Relaxed structures: Y2Ir3GaSi4

In Y2Ir3GaSi4, one Ga atom in 4 was replaced by Al or Cd. All runs used one cell of 40 atoms, in which the atoms and the lattice relaxed.

Y2Ir3GaSi4 (P-4m2), relaxed in r2SCAN:
{"group": "P-4m2", "cell": {"a": 4.084, "c": 10.093}, "sites": [["Ga", "1b", 0.5, 0.5, 0], ["Ir", "1a", 0, 0, 0], ["Ir", "2g", 0, 0.5, 0.6245], ["Si", "1c", 0.5, 0.5, 0.5], ["Si", "1d", 0, 0, 0.5], ["Si", "2g", 0, 0.5, 0.8567], ["Y", "2g", 0, 0.5, 0.2553]]}

Y2Ir3GaSi4 (P-4m2), relaxed in PBEsol:
{"group": "P-4m2", "cell": {"a": 4.064, "c": 10.055}, "sites": [["Ga", "1b", 0.5, 0.5, 0], ["Ir", "1a", 0, 0, 0], ["Ir", "2g", 0, 0.5, 0.6247], ["Si", "1c", 0.5, 0.5, 0.5], ["Si", "1d", 0, 0, 0.5], ["Si", "2g", 0, 0.5, 0.8566], ["Y", "2g", 0, 0.5, 0.255]]}

Y2Ir3GaSi4 (P-4m2), relaxed in r2SCAN+D3(BJ)-ATM+SOC:
{"group": "P-4m2", "cell": {"a": 4.064, "c": 10.094}, "sites": [["Ga", "1b", 0.5, 0.5, 0], ["Ir", "1a", 0, 0, 0], ["Ir", "2g", 0, 0.5, 0.6251], ["Si", "1c", 0.5, 0.5, 0.5], ["Si", "1d", 0, 0, 0.5], ["Si", "2g", 0, 0.5, 0.8565], ["Y", "2g", 0, 0.5, 0.2551]]}

Y2Ir3GaSi4 (P-4m2), relaxed in HSE06:
{"group": "P-4m2", "cell": {"a": 4.075, "c": 10.081}, "sites": [["Ga", "1b", 0.5, 0.5, 0], ["Ir", "1a", 0, 0, 0], ["Ir", "2g", 0, 0.5, 0.6237], ["Si", "1c", 0.5, 0.5, 0.5], ["Si", "1d", 0, 0, 0.5], ["Si", "2g", 0, 0.5, 0.8554], ["Y", "2g", 0, 0.5, 0.2564]]}

Al substituting for Ga in Y2Ir3GaSi4 (P-4m2), 1 in 4, relaxed in r2SCAN:
{"group": "I-4m2", "cell": {"a": 8.162, "c": 20.227}, "sites": [["Al", "2a", 0, 0, 0], ["Ga", "2b", 0, 0, 0.5], ["Ga", "4f", 0, 0.5, 0.0013], ["Ir", "8g", 0.2413, 0.2413, 0], ["Ir", "8i", 0, 0.2494, 0.189], ["Ir", "8i", 0, 0.2508, 0.6866], ["Si", "2c", 0, 0.5, 0.25], ["Si", "2d", 0, 0.5, 0.75], ["Si", "4e", 0, 0, 0.2516], ["Si", "8h", 0.2483, 0.2517, 0.75], ["Si", "8i", 0, 0.2498, 0.5701], ["Si", "8i", 0, 0.2511, 0.0734], ["Y", "8i", 0, 0.2487, 0.3735], ["Y", "8i", 0, 0.2514, 0.8714]]}

Al substituting for Ga in Y2Ir3GaSi4 (P-4m2), 1 in 4, relaxed in PBEsol:
{"group": "I-4m2", "cell": {"a": 8.12, "c": 20.159}, "sites": [["Al", "2a", 0, 0, 0], ["Ga", "2b", 0, 0, 0.5], ["Ga", "4f", 0, 0.5, 0.0013], ["Ir", "8g", 0.2416, 0.2416, 0], ["Ir", "8i", 0, 0.2493, 0.1889], ["Ir", "8i", 0, 0.251, 0.6864], ["Si", "2c", 0, 0.5, 0.25], ["Si", "2d", 0, 0.5, 0.75], ["Si", "4e", 0, 0, 0.2517], ["Si", "8h", 0.2483, 0.2517, 0.75], ["Si", "8i", 0, 0.2497, 0.5701], ["Si", "8i", 0, 0.2512, 0.0736], ["Y", "8i", 0, 0.2486, 0.3736], ["Y", "8i", 0, 0.2515, 0.8714]]}

Al substituting for Ga in Y2Ir3GaSi4 (P-4m2), 1 in 4, relaxed in r2SCAN+D3(BJ)-ATM+SOC:
{"group": "I-4m2", "cell": {"a": 8.118, "c": 20.236}, "sites": [["Al", "2a", 0, 0, 0], ["Ga", "2b", 0, 0, 0.5], ["Ga", "4f", 0, 0.5, 0.0012], ["Ir", "8g", 0.2425, 0.2425, 0], ["Ir", "8i", 0, 0.2493, 0.1886], ["Ir", "8i", 0, 0.2509, 0.6863], ["Si", "2c", 0, 0.5, 0.25], ["Si", "2d", 0, 0.5, 0.75], ["Si", "4e", 0, 0, 0.2516], ["Si", "8h", 0.2484, 0.2516, 0.75], ["Si", "8i", 0, 0.2497, 0.5703], ["Si", "8i", 0, 0.251, 0.0734], ["Y", "8i", 0, 0.2488, 0.3735], ["Y", "8i", 0, 0.2512, 0.8716]]}

Al substituting for Ga in Y2Ir3GaSi4 (P-4m2), 1 in 4, relaxed in HSE06:
{"group": "I-4m2", "cell": {"a": 8.147, "c": 20.179}, "sites": [["Al", "2a", 0, 0, 0], ["Ga", "2b", 0, 0, 0.5], ["Ga", "4f", 0, 0.5, 0.001], ["Ir", "8g", 0.2409, 0.2409, 0], ["Ir", "8i", 0, 0.2496, 0.1893], ["Ir", "8i", 0, 0.2505, 0.6871], ["Si", "2c", 0, 0.5, 0.25], ["Si", "2d", 0, 0.5, 0.75], ["Si", "4e", 0, 0, 0.2515], ["Si", "8h", 0.2484, 0.2516, 0.75], ["Si", "8i", 0, 0.2496, 0.5708], ["Si", "8i", 0, 0.2512, 0.0739], ["Y", "8i", 0, 0.2484, 0.3731], ["Y", "8i", 0, 0.2519, 0.8707]]}

Cd substituting for Ga in Y2Ir3GaSi4 (P-4m2), 1 in 4, relaxed in r2SCAN:
{"group": "I-4m2", "cell": {"a": 8.216, "c": 20.124}, "sites": [["Cd", "2a", 0, 0, 0], ["Ga", "2b", 0, 0, 0.5], ["Ga", "4f", 0, 0.5, 0.5008], ["Ir", "8g", 0.2474, 0.2474, 0], ["Ir", "8i", 0, 0.2498, 0.1886], ["Ir", "8i", 0, 0.2505, 0.6877], ["Si", "2c", 0, 0.5, 0.25], ["Si", "2d", 0, 0.5, 0.75], ["Si", "4e", 0, 0, 0.2507], ["Si", "8h", 0.2496, 0.2504, 0.75], ["Si", "8i", 0, 0.2498, 0.5709], ["Si", "8i", 0, 0.2609, 0.073], ["Y", "8i", 0, 0.2478, 0.3726], ["Y", "8i", 0, 0.254, 0.8701]]}

Cd substituting for Ga in Y2Ir3GaSi4 (P-4m2), 1 in 4, relaxed in PBEsol:
{"group": "I-4m2", "cell": {"a": 8.173, "c": 20.046}, "sites": [["Cd", "2a", 0, 0, 0], ["Ga", "2b", 0, 0, 0.5], ["Ga", "4f", 0, 0.5, 0.501], ["Ir", "8g", 0.2471, 0.2471, 0], ["Ir", "8i", 0, 0.2497, 0.1886], ["Ir", "8i", 0, 0.2504, 0.6876], ["Si", "2c", 0, 0.5, 0.25], ["Si", "2d", 0, 0.5, 0.75], ["Si", "4e", 0, 0, 0.2507], ["Si", "8h", 0.2495, 0.2505, 0.75], ["Si", "8i", 0, 0.2494, 0.5708], ["Si", "8i", 0, 0.2602, 0.073], ["Y", "8i", 0, 0.2475, 0.3729], ["Y", "8i", 0, 0.2539, 0.8703]]}

Cd substituting for Ga in Y2Ir3GaSi4 (P-4m2), 1 in 4, relaxed in r2SCAN+D3(BJ)-ATM+SOC:
{"group": "I-4m2", "cell": {"a": 8.171, "c": 20.141}, "sites": [["Cd", "2a", 0, 0, 0], ["Ga", "2b", 0, 0, 0.5], ["Ga", "4f", 0, 0.5, 0.5007], ["Ir", "8g", 0.2494, 0.2494, 0], ["Ir", "8i", 0, 0.2498, 0.1884], ["Ir", "8i", 0, 0.2506, 0.6875], ["Si", "2c", 0, 0.5, 0.25], ["Si", "2d", 0, 0.5, 0.75], ["Si", "4e", 0, 0, 0.2507], ["Si", "8h", 0.2496, 0.2504, 0.75], ["Si", "8i", 0, 0.2498, 0.5713], ["Si", "8i", 0, 0.26, 0.0731], ["Y", "8i", 0, 0.2483, 0.3724], ["Y", "8i", 0, 0.253, 0.8705]]}

Cd substituting for Ga in Y2Ir3GaSi4 (P-4m2), 1 in 4, relaxed in HSE06:
{"group": "I-4m2", "cell": {"a": 8.202, "c": 20.068}, "sites": [["Cd", "2a", 0, 0, 0], ["Ga", "2b", 0, 0, 0.5], ["Ga", "4f", 0, 0.5, 0.5013], ["Ir", "8g", 0.246, 0.246, 0], ["Ir", "8i", 0, 0.2498, 0.1887], ["Ir", "8i", 0, 0.2502, 0.6883], ["Si", "2c", 0, 0.5, 0.25], ["Si", "2d", 0, 0.5, 0.75], ["Si", "4e", 0, 0, 0.2505], ["Si", "8h", 0.25, 0.25, 0.75], ["Si", "8i", 0, 0.2497, 0.5714], ["Si", "8i", 0, 0.262, 0.0733], ["Y", "8i", 0, 0.2476, 0.3721], ["Y", "8i", 0, 0.255, 0.8694]]}
